Relaxed structures: In2Al2PSb3

In In2Al2PSb3, one Sb atom in 12 (site 1 of 3) was replaced by Si, Ge or Sn. All runs used one cell of 32 atoms, in which the atoms and the lattice relaxed.

In2Al2PSb3 (Pm), relaxed in r2SCAN (our DFT code):
{"group": "Pm", "cell": {"a": 7.559, "b": 4.366, "c": 7.62, "beta": 109.22}, "sites": [["Al", "1a", 0.0148, 0, 0.9872], ["Al", "1b", 0.4759, 0.5, 0.9899], ["In", "1a", 0.5012, 0, 0.5054], ["In", "1b", 0.0088, 0.5, 0.5228], ["P", "1b", 0.1297, 0.5, 0.8881], ["Sb", "1a", 0.1183, 0, 0.3583], ["Sb", "1a", 0.6304, 0, 0.89], ["Sb", "1b", 0.6209, 0.5, 0.3584]]}

In2Al2PSb3 (Pm), relaxed in PBEsol (our DFT code):
{"group": "Pm", "cell": {"a": 7.537, "b": 4.338, "c": 7.591, "beta": 109.22}, "sites": [["Al", "1a", 0.0149, 0, 0.9867], ["Al", "1b", 0.4736, 0.5, 0.9886], ["In", "1a", 0.5022, 0, 0.5065], ["In", "1b", 0.009, 0.5, 0.5237], ["P", "1b", 0.1281, 0.5, 0.8877], ["Sb", "1a", 0.1197, 0, 0.3588], ["Sb", "1a", 0.6306, 0, 0.8909], ["Sb", "1b", 0.622, 0.5, 0.3572]]}

In2Al2PSb3 (Pm), relaxed in r2SCAN+SOC (our DFT code):
{"group": "Pm", "cell": {"a": 7.554, "b": 4.363, "c": 7.629, "beta": 109.2}, "sites": [["Al", "1a", 0.0149, 0, 0.9871], ["Al", "1b", 0.4753, 0.5, 0.9896], ["In", "1a", 0.5015, 0, 0.5056], ["In", "1b", 0.0093, 0.5, 0.5237], ["P", "1b", 0.1294, 0.5, 0.8883], ["Sb", "1a", 0.1184, 0, 0.3584], ["Sb", "1a", 0.63, 0, 0.8896], ["Sb", "1b", 0.6212, 0.5, 0.3576]]}

In2Al2PSb3 (Pm), relaxed in HSE06 (VASP):
{"group": "Pm", "cell": {"a": 7.553, "b": 4.351, "c": 7.609, "beta": 109.38}, "sites": [["Al", "1a", 0.0141, 0, 0.9885], ["Al", "1b", 0.4752, 0.5, 0.9896], ["In", "1a", 0.5024, 0, 0.5047], ["In", "1b", 0.0088, 0.5, 0.5222], ["P", "1b", 0.1289, 0.5, 0.8877], ["Sb", "1a", 0.12, 0, 0.3602], ["Sb", "1a", 0.6294, 0, 0.8892], ["Sb", "1b", 0.6213, 0.5, 0.358]]}

Si substituting for Sb (site 1 of 3) in In2Al2PSb3 (Pm), 1 in 12, relaxed in r2SCAN (our DFT code):
32
Lattice="5.0099 0 7.2148 -7.4904 8.6386 -0.0173 -7.4904 -8.6386 -0.0173" pbc="T T T"
Al -14.864 0 0.037
Sb -3.665 -2.163 2.55
Si 0.005 0 2.546
Sb -3.665 2.163 2.55
Sb -7.511 -4.323 2.563
Sb -11.239 -2.117 2.562
Sb -7.487 0 2.563
Sb -11.239 2.117 2.562
Sb -7.511 4.323 2.563
In -4.983 -4.306 3.633
In -4.961 0 3.629
In 2.29 0 3.622
In -4.983 4.306 3.633
In -1.106 -1.99 3.707
In -1.106 1.99 3.707
In -8.741 -2.156 3.804
In -8.741 2.156 3.804
P -1.249 -6.478 6.434
Sb -4.979 -4.326 6.394
P -1.233 -2.144 6.353
Sb -4.981 0 6.392
Sb 2.525 0 6.387
P -1.233 2.144 6.353
Sb -4.979 4.326 6.394
P -1.249 6.478 6.434
Al -2.334 -4.297 7.098
Al -6.392 -2.168 7.124
Al 1.094 -2.136 7.122
Al -2.334 0 7.09
Al 1.094 2.136 7.122
Al -6.392 2.168 7.124
Al -2.334 4.297 7.098

Si substituting for Sb (site 1 of 3) in In2Al2PSb3 (Pm), 1 in 12, relaxed in PBEsol (our DFT code):
32
Lattice="4.9922 0 7.1797 -7.4571 8.6028 -0.022 -7.4571 -8.6028 -0.022" pbc="T T T"
Al -14.788 0 0.02
Sb -7.475 -4.306 2.544
Sb -3.642 -2.157 2.535
Sb -11.191 -2.102 2.544
Sb -7.444 0 2.544
Si 0.006 0 2.529
Sb -11.191 2.102 2.544
Sb -3.642 2.157 2.535
Sb -7.475 4.306 2.544
In -4.958 -4.289 3.616
In -4.93 0 3.613
In 2.275 0 3.617
In -4.958 4.289 3.616
In -1.097 -1.982 3.688
In -1.097 1.982 3.688
In -8.701 -2.145 3.774
In -8.701 2.145 3.774
P -1.23 -2.136 6.31
P -1.23 2.136 6.31
P -1.246 -6.454 6.393
Sb -4.951 -4.31 6.368
Sb -4.952 0 6.366
Sb 2.524 0 6.368
Sb -4.951 4.31 6.368
P -1.246 6.454 6.393
Al -2.314 0 7.044
Al -2.314 -4.28 7.053
Al -6.365 -2.16 7.078
Al 1.085 -2.126 7.081
Al 1.085 2.126 7.081
Al -6.365 2.16 7.078
Al -2.314 4.28 7.053

Si substituting for Sb (site 1 of 3) in In2Al2PSb3 (Pm), 1 in 12, relaxed in r2SCAN+SOC (our DFT code):
32
Lattice="5.0116 0 7.2052 -7.4929 8.6434 -0.0173 -7.4929 -8.6434 -0.0173" pbc="T T T"
Al -14.868 0 0.038
Sb -3.665 -2.164 2.55
Si 0.003 0 2.544
Sb -3.665 2.164 2.55
Sb -7.515 -4.327 2.562
Sb -11.242 -2.118 2.56
Sb -7.492 0 2.562
Sb -11.242 2.118 2.56
Sb -7.515 4.327 2.562
In -4.986 -4.311 3.624
In -4.966 0 3.619
In 2.29 0 3.614
In -4.986 4.311 3.624
In -1.108 -1.992 3.703
In -1.108 1.992 3.703
In -8.743 -2.157 3.797
In -8.743 2.157 3.797
P -1.232 -2.145 6.347
P -1.232 2.145 6.347
P -1.249 -6.482 6.426
Sb -4.98 -4.327 6.384
Sb -4.982 0 6.382
Sb 2.526 0 6.378
Sb -4.98 4.327 6.384
P -1.249 6.482 6.426
Al -2.334 -4.3 7.09
Al -6.394 -2.168 7.113
Al 1.095 -2.138 7.113
Al -2.334 0 7.083
Al 1.095 2.138 7.113
Al -6.394 2.168 7.113
Al -2.334 4.3 7.09

Si substituting for Sb (site 1 of 3) in In2Al2PSb3 (Pm), 1 in 12, relaxed in HSE06 (VASP):
32
Lattice="4.9968 0 7.2011 -7.4855 8.6036 -0.0072 -7.4855 -8.6036 -0.0072" pbc="T T T"
Al -14.854 0 0.063
Si 0.002 0 2.547
Sb -7.509 -4.305 2.573
Sb -3.666 -2.155 2.552
Sb -11.23 -2.107 2.572
Sb -7.488 0 2.573
Sb -11.23 2.107 2.572
Sb -3.666 2.155 2.552
Sb -7.509 4.305 2.573
In -4.987 -4.291 3.636
In -4.969 0 3.632
In 2.285 0 3.614
In -4.987 4.291 3.636
In -1.118 -1.985 3.709
In -1.118 1.985 3.709
In -8.742 -2.148 3.815
In -8.742 2.148 3.815
P -1.24 -2.136 6.347
P -1.24 2.136 6.347
P -1.256 -6.453 6.427
Sb -4.983 -4.309 6.39
Sb -4.985 0 6.388
Sb 2.518 0 6.373
Sb -4.983 4.309 6.39
P -1.256 6.453 6.427
Al -2.341 -4.28 7.097
Al -6.397 -2.159 7.125
Al 1.084 -2.127 7.113
Al -2.341 0 7.089
Al 1.084 2.127 7.113
Al -6.397 2.159 7.125
Al -2.341 4.28 7.097

Ge substituting for Sb (site 1 of 3) in In2Al2PSb3 (Pm), 1 in 12, relaxed in r2SCAN (our DFT code):
32
Lattice="5.0127 0 7.2221 -7.4965 8.6436 -0.0159 -7.4965 -8.6436 -0.0159" pbc="T T T"
Al -14.875 0 0.01
Ge 0.001 0 2.53
Sb -7.515 -4.328 2.567
Sb -3.673 -2.167 2.559
Sb -11.247 -2.12 2.564
Sb -7.493 0 2.569
Sb -11.247 2.12 2.564
Sb -3.673 2.167 2.559
Sb -7.515 4.328 2.567
In -4.989 -4.314 3.639
In -4.967 0 3.635
In 2.31 0 3.633
In -4.989 4.314 3.639
In -1.12 -2.007 3.727
In -1.12 2.007 3.727
In -8.746 -2.16 3.802
In -8.746 2.16 3.802
P -1.249 -6.481 6.432
Sb -4.984 -4.328 6.402
P -1.235 -2.147 6.372
Sb -4.985 0 6.399
Sb 2.522 0 6.398
P -1.235 2.147 6.372
Sb -4.984 4.328 6.402
P -1.249 6.481 6.432
Al -2.338 -4.303 7.109
Al -6.398 -2.168 7.131
Al 1.096 -2.141 7.135
Al -2.338 0 7.104
Al 1.096 2.141 7.135
Al -6.398 2.168 7.131
Al -2.338 4.303 7.109

Ge substituting for Sb (site 1 of 3) in In2Al2PSb3 (Pm), 1 in 12, relaxed in PBEsol (our DFT code):
32
Lattice="4.9947 0 7.19 -7.462 8.6086 -0.0211 -7.462 -8.6086 -0.0211" pbc="T T T"
Al -14.795 0 -0.014
Sb -7.478 -4.312 2.547
Sb -3.649 -2.16 2.545
Sb -11.196 -2.107 2.545
Sb -7.45 0 2.549
Ge 0.004 0 2.512
Sb -11.196 2.107 2.545
Sb -3.649 2.16 2.545
Sb -7.478 4.312 2.547
In -4.963 -4.296 3.625
In -4.936 0 3.621
In 2.297 0 3.632
In -4.963 4.296 3.625
In -1.109 -1.999 3.712
In -1.109 1.999 3.712
In -8.703 -2.15 3.772
In -8.703 2.15 3.772
P -1.231 -2.14 6.332
P -1.231 2.14 6.332
P -1.245 -6.457 6.391
Sb -4.955 -4.312 6.377
Sb -4.955 0 6.375
Sb 2.519 0 6.382
Sb -4.955 4.312 6.377
P -1.245 6.457 6.391
Al -2.318 -4.287 7.065
Al -6.37 -2.159 7.088
Al 1.088 -2.132 7.099
Al -2.317 0 7.061
Al 1.088 2.132 7.099
Al -6.37 2.159 7.088
Al -2.318 4.287 7.065

Ge substituting for Sb (site 1 of 3) in In2Al2PSb3 (Pm), 1 in 12, relaxed in r2SCAN+SOC (our DFT code):
32
Lattice="5.013 0 7.211 -7.4977 8.6517 -0.0153 -7.4977 -8.6517 -0.0153" pbc="T T T"
Al -14.875 0 0.011
Ge -0.001 0 2.528
Sb -7.518 -4.336 2.566
Sb -3.672 -2.168 2.559
Sb -11.248 -2.124 2.561
Sb -7.497 0 2.569
Sb -11.248 2.124 2.561
Sb -3.672 2.168 2.559
Sb -7.518 4.336 2.566
In -4.991 -4.319 3.629
In -4.97 0 3.624
In 2.312 0 3.624
In -4.991 4.319 3.629
In -1.121 -2.009 3.724
In -1.121 2.009 3.724
In -8.747 -2.163 3.793
In -8.747 2.163 3.793
P -1.25 -6.487 6.422
Sb -4.986 -4.331 6.392
P -1.235 -2.149 6.366
Sb -4.987 0 6.388
Sb 2.522 0 6.388
P -1.235 2.149 6.366
Sb -4.986 4.331 6.392
P -1.25 6.487 6.422
Al -2.339 -4.308 7.1
Al -6.4 -2.169 7.119
Al 1.096 -2.144 7.126
Al -2.339 0 7.097
Al 1.096 2.144 7.126
Al -6.4 2.169 7.119
Al -2.339 4.308 7.1

Ge substituting for Sb (site 1 of 3) in In2Al2PSb3 (Pm), 1 in 12, relaxed in HSE06 (our DFT code):
32
Lattice="5.0054 0 7.2062 -7.4991 8.6191 -0.0065 -7.4991 -8.6191 -0.0065" pbc="T T T"
Al -14.887 0 0.032
Ge 0.008 0 2.539
Sb -7.514 -4.319 2.581
Sb -3.672 -2.159 2.556
Sb -11.245 -2.117 2.569
Sb -7.495 0 2.584
Sb -11.245 2.117 2.569
Sb -3.672 2.159 2.556
Sb -7.514 4.319 2.581
In -4.99 -4.3 3.635
In -4.97 0 3.632
In 2.323 0 3.622
In -4.99 4.3 3.635
In -1.13 -2.004 3.731
In -1.13 2.004 3.731
In -8.753 -2.157 3.806
In -8.753 2.157 3.806
P -1.262 -6.462 6.421
Sb -4.998 -4.316 6.393
P -1.249 -2.142 6.368
Sb -4.999 0 6.391
Sb 2.511 0 6.382
P -1.249 2.142 6.368
Sb -4.998 4.316 6.393
P -1.262 6.462 6.421
Al -2.357 -4.293 7.109
Al -6.411 -2.162 7.126
Al 1.085 -2.134 7.122
Al -2.357 0 7.106
Al 1.085 2.134 7.122
Al -6.411 2.162 7.126
Al -2.357 4.293 7.109

Sn substituting for Sb (site 1 of 3) in In2Al2PSb3 (Pm), 1 in 12, relaxed in r2SCAN (our DFT code):
32
Lattice="5.0233 0 7.2633 -7.5185 8.6805 -0.0115 -7.5185 -8.6805 -0.0115" pbc="T T T"
Sn 0.002 0 2.537
Sb -7.541 -4.373 2.581
Sb -3.704 -2.188 2.594
Sb -11.264 -2.148 2.565
Sb -7.518 0 2.592
Sb -11.264 2.148 2.565
Sb -3.704 2.188 2.594
Sb -7.541 4.373 2.581
In -5.018 -4.35 3.658
In -4.984 0 3.652
In 2.443 0 3.696
In -5.018 4.35 3.658
In -8.753 -2.188 3.786
In -1.189 -2.092 3.849
In -1.189 2.092 3.849
In -8.753 2.188 3.786
P -1.247 -6.501 6.416
Sb -5.007 -4.345 6.432
Sb -5.005 0 6.428
Sb -5.007 4.345 6.432
P -1.247 6.501 6.416
P -1.252 -2.177 6.474
Sb 2.517 0 6.454
P -1.252 2.177 6.474
Al -9.873 0 7.141
Al -2.359 -4.345 7.161
Al -6.421 -2.173 7.162
Al 1.103 -2.164 7.198
Al -2.36 0 7.174
Al -6.421 2.173 7.162
Al 1.103 2.164 7.198
Al -2.359 4.345 7.161

Sn substituting for Sb (site 1 of 3) in In2Al2PSb3 (Pm), 1 in 12, relaxed in PBEsol (our DFT code):
32
Lattice="4.9883 0 7.246 -7.4653 8.649 -0.012 -7.4653 -8.649 -0.012" pbc="T T T"
Sb -11.195 -2.141 2.547
Sn -0.015 0 2.51
Sb -11.195 2.141 2.547
Sb -7.5 -4.366 2.57
Sb -3.655 -2.18 2.594
Sb -7.469 0 2.586
Sb -3.655 2.18 2.594
Sb -7.5 4.366 2.57
In -4.944 0 3.643
In -4.987 -4.328 3.65
In 2.419 0 3.696
In -4.987 4.328 3.65
In -8.697 -2.181 3.774
In -8.697 2.181 3.774
In -1.164 -2.08 3.873
In -1.164 2.08 3.873
P -1.245 -6.479 6.388
Sb -4.97 -4.328 6.415
Sb -4.965 0 6.41
Sb 2.5 0 6.442
Sb -4.97 4.328 6.415
P -1.245 6.479 6.388
P -1.244 -2.169 6.473
P -1.244 2.169 6.473
Al -2.336 -4.335 7.137
Al -6.38 -2.162 7.134
Al -9.788 0 7.096
Al -6.38 2.162 7.134
Al -2.336 4.335 7.137
Al 1.099 -2.159 7.189
Al -2.336 0 7.158
Al 1.099 2.159 7.189

Sn substituting for Sb (site 1 of 3) in In2Al2PSb3 (Pm), 1 in 12, relaxed in r2SCAN+SOC (our DFT code):
32
Lattice="5.0117 0 7.2332 -7.5246 8.6971 0.0047 -7.5246 -8.6971 0.0047" pbc="T T T"
Sn -0.018 0 2.541
Sb -7.556 -4.384 2.592
Sb -11.28 -2.155 2.58
Sb -3.718 -2.193 2.604
Sb -7.53 0 2.604
Sb -11.28 2.155 2.58
Sb -3.718 2.193 2.604
Sb -7.556 4.384 2.592
In -4.995 0 3.65
In -5.032 -4.361 3.654
In 2.457 0 3.677
In -5.032 4.361 3.654
In -8.764 -2.19 3.786
In -1.2 -2.102 3.84
In -1.2 2.102 3.84
In -8.764 2.19 3.786
P -1.261 -6.513 6.399
Sb -5.026 -4.355 6.425
Sb -5.023 0 6.423
Sb 2.503 0 6.44
Sb -5.026 4.355 6.425
P -1.261 6.513 6.399
P -1.268 -2.182 6.462
P -1.268 2.182 6.462
Al -2.378 -4.354 7.148
Al -9.878 0 7.143
Al -2.378 4.354 7.148
Al -6.439 -2.177 7.151
Al 1.089 -2.172 7.181
Al -2.377 0 7.161
Al -6.439 2.177 7.151
Al 1.089 2.172 7.181

Sn substituting for Sb (site 1 of 3) in In2Al2PSb3 (Pm), 1 in 12, relaxed in HSE06 (our DFT code):
32
Lattice="5.0276 0 7.2299 -7.5441 8.641 0.0018 -7.5441 -8.641 0.0018" pbc="T T T"
Sn 0.009 0 2.536
Sb -7.566 -4.369 2.583
Sb -3.74 -2.183 2.599
Sb -11.293 -2.137 2.592
Sb -7.548 0 2.597
Sb -11.293 2.137 2.592
Sb -3.74 2.183 2.599
Sb -7.566 4.369 2.583
In -5.023 0 3.645
In -5.053 -4.342 3.654
In 2.439 0 3.673
In -5.053 4.342 3.654
In -8.785 -2.188 3.779
In -1.23 -2.075 3.825
In -1.23 2.075 3.825
In -8.785 2.188 3.779
P -1.251 -6.47 6.393
Sb -5.028 -4.327 6.42
P -1.264 -2.166 6.447
Sb -5.027 0 6.414
Sb 2.524 0 6.424
P -1.264 2.166 6.447
Sb -5.028 4.327 6.42
P -1.251 6.47 6.393
Al -2.38 -4.328 7.141
Al -9.924 0 7.142
Al -2.38 4.328 7.141
Al -6.445 -2.165 7.159
Al 1.101 -2.151 7.172
Al -2.386 0 7.157
Al -6.445 2.165 7.159
Al 1.101 2.151 7.172
